Relaxed structures: Ca3SiO

In Ca3SiO, a fraction x of the O atoms was replaced by S. Every composition used one cell of 10 atoms with 2 of these sites, and the atoms and the lattice relaxed.

Ca3SiO (Imma), relaxed in r2SCAN (VASP):
{"group": "Imma", "cell": {"a": 6.651, "b": 9.409, "c": 6.676}, "sites": [["Ca", "4e", 0, 0.25, 0.0383], ["Ca", "8g", 0.25, 0.0195, 0.75], ["O", "4a", 0, 0, 0], ["Si", "4e", 0, 0.25, 0.5009]]}

Ca3SiO (Imma), relaxed in PBEsol+D3 (SIESTA):
{"group": "Imma", "cell": {"a": 6.554, "b": 9.269, "c": 6.563}, "sites": [["Ca", "4e", 0, 0.25, 0.0216], ["Ca", "8g", 0.25, 0.0108, 0.75], ["O", "4a", 0, 0, 0], ["Si", "4e", 0, 0.25, 0.5001]]}

Ca6Si2SO (C2/m), unstable to distortion according to a learned potential, relaxed in PBEsol (VASP):
{"group": "C2/m", "cell": {"a": 11.938, "b": 6.868, "c": 6.983, "beta": 124.23}, "sites": [["Ca", "4i", 0.2366, 0.5, 0.8303], ["Ca", "8j", 0.0529, 0.2604, 0.3194], ["O", "2d", 0, 0.5, 0.5], ["S", "2a", 0, 0, 0], ["Si", "4i", 0.2457, 0, 0.7336]]}

Ca6Si2SO (C2/m), unstable to distortion according to a learned potential, relaxed in PBEsol+D3 (SIESTA):
{"group": "C2/m", "cell": {"a": 11.865, "b": 6.828, "c": 6.951, "beta": 124.37}, "sites": [["Ca", "4i", 0.2361, 0.5, 0.8279], ["Ca", "8j", 0.0516, 0.2605, 0.3181], ["O", "2d", 0, 0.5, 0.5], ["S", "2a", 0, 0, 0], ["Si", "4i", 0.246, 0, 0.7354]]}

Ca3SiS (Imma), unstable to distortion according to a learned potential, relaxed in r2SCAN (VASP):
{"group": "Imma", "cell": {"a": 7.28, "b": 10.76, "c": 7.273}, "sites": [["Ca", "4e", 0, 0.25, 0.8734], ["Ca", "8g", 0.25, 0.0782, 0.25], ["S", "4a", 0, 0, 0], ["Si", "4e", 0, 0.25, 0.4712]]}

Ca3SiS (Imma), unstable to distortion according to a learned potential, relaxed in PBEsol (VASP):
{"group": "Imma", "cell": {"a": 7.21, "b": 10.577, "c": 7.212}, "sites": [["Ca", "4e", 0, 0.25, 0.1245], ["Ca", "8g", 0.25, 0.0764, 0.75], ["S", "4a", 0, 0, 0], ["Si", "4e", 0, 0.25, 0.5276]]}
